Relaxed structures: Nb2Mo3S7Se3

Sheets with different numbers of layers were taken from layered Nb2Mo3S7Se3, stacked as in the bulk. Each sheet stands free in vacuum, and its atoms and in-plane lattice relaxed.

A sheet of Nb2Mo3S7Se3 (Cm), 1 layer, relaxed in r2SCAN+D3(BJ):
15
Lattice="14.3029 0 0 -0.3758 3.2573 0 0 0 16.3557" pbc="T T F"
Se 9.425 1.087 6.504
Se 6.397 2.388 6.509
Se 0.761 1.738 6.611
S 3.823 0.441 6.704
S 11.977 3.032 6.691
Mo 5.692 0.657 8.216
Mo 11.258 1.299 8.232
Mo 8.276 2.605 8.174
Nb 2.756 1.968 8.29
Nb 13.758 3.238 8.306
S 9.361 1.08 9.695
S 6.453 2.395 9.71
S 3.894 0.449 9.831
S 0.796 1.742 9.775
S 11.897 3.023 9.829

A sheet of Nb2Mo3S7Se3 (Cm), 1 layer, relaxed in rVV10:
15
Lattice="14.4795 -0.0006 0 -0.3806 3.2985 0 0 0 16.3557" pbc="T T F"
Se 9.544 1.101 6.472
Se 6.474 2.418 6.478
Se 0.768 1.76 6.58
S 3.865 0.446 6.686
S 12.131 3.071 6.674
Mo 5.758 0.664 8.218
Mo 11.401 1.315 8.235
Mo 8.379 2.638 8.175
Nb 2.786 1.993 8.293
Nb 13.936 3.279 8.311
S 9.478 1.094 9.716
S 6.53 2.425 9.732
S 0.804 1.764 9.796
S 3.936 0.454 9.855
S 12.049 3.061 9.854

A sheet of Nb2Mo3S7Se3 (Cm), 2 layers, relaxed in r2SCAN+D3(BJ):
30
Lattice="14.3031 -0.0001 0 -0.3759 3.2575 0 0 0 22.5699" pbc="T T F"
Se 9.424 1.087 6.536
Se 6.398 2.389 6.535
Se 0.756 1.738 6.606
S 3.826 0.441 6.705
S 11.971 3.032 6.712
Mo 5.683 0.656 8.235
Mo 8.276 2.605 8.206
Mo 11.261 1.299 8.26
Nb 2.747 1.967 8.287
Nb 13.771 3.239 8.308
S 9.368 1.081 9.717
S 6.439 2.393 9.723
S 3.871 0.447 9.832
S 0.79 1.742 9.779
S 11.917 3.025 9.846
Se 5.678 0.655 12.722
Se 8.325 2.611 12.72
Se 0.035 0.004 12.807
S 11.252 1.298 12.892
S 2.724 1.965 12.895
Mo 7.554 0.872 14.383
Mo 4.588 2.18 14.415
Mo 10.161 2.823 14.432
Nb 2.028 0.234 14.476
Nb 13.039 1.504 14.497
S 5.723 0.66 15.913
S 8.267 2.604 15.903
S 0.071 0.008 15.971
S 11.181 1.29 16.028
S 2.784 1.972 16.024

A sheet of Nb2Mo3S7Se3 (Cm), 2 layers, relaxed in rVV10:
30
Lattice="14.4913 -0.0006 0 -0.3809 3.3012 0 0 0 22.5699" pbc="T T F"
Se 9.549 1.102 6.486
Se 0.764 1.761 6.548
Se 6.478 2.42 6.483
S 3.87 0.447 6.666
S 12.133 3.072 6.677
Mo 5.751 0.664 8.217
Mo 11.412 1.317 8.245
Mo 8.383 2.64 8.188
Nb 2.774 1.993 8.267
Nb 13.966 3.284 8.288
S 9.491 1.095 9.719
S 6.519 2.425 9.724
S 3.911 0.451 9.835
S 0.794 1.764 9.779
S 12.084 3.067 9.849
Se 5.75 0.663 12.713
Se 8.437 2.646 12.708
Se 0.034 0.004 12.796
S 11.408 1.316 12.892
S 2.755 1.99 12.901
Mo 7.656 0.883 14.406
Mo 4.646 2.209 14.44
Nb 2.054 0.237 14.503
Nb 13.218 1.525 14.521
Mo 10.301 2.861 14.453
S 8.38 2.639 15.944
S 0.07 0.008 16.012
S 5.799 0.669 15.958
S 11.334 1.308 16.072
S 2.817 1.998 16.071
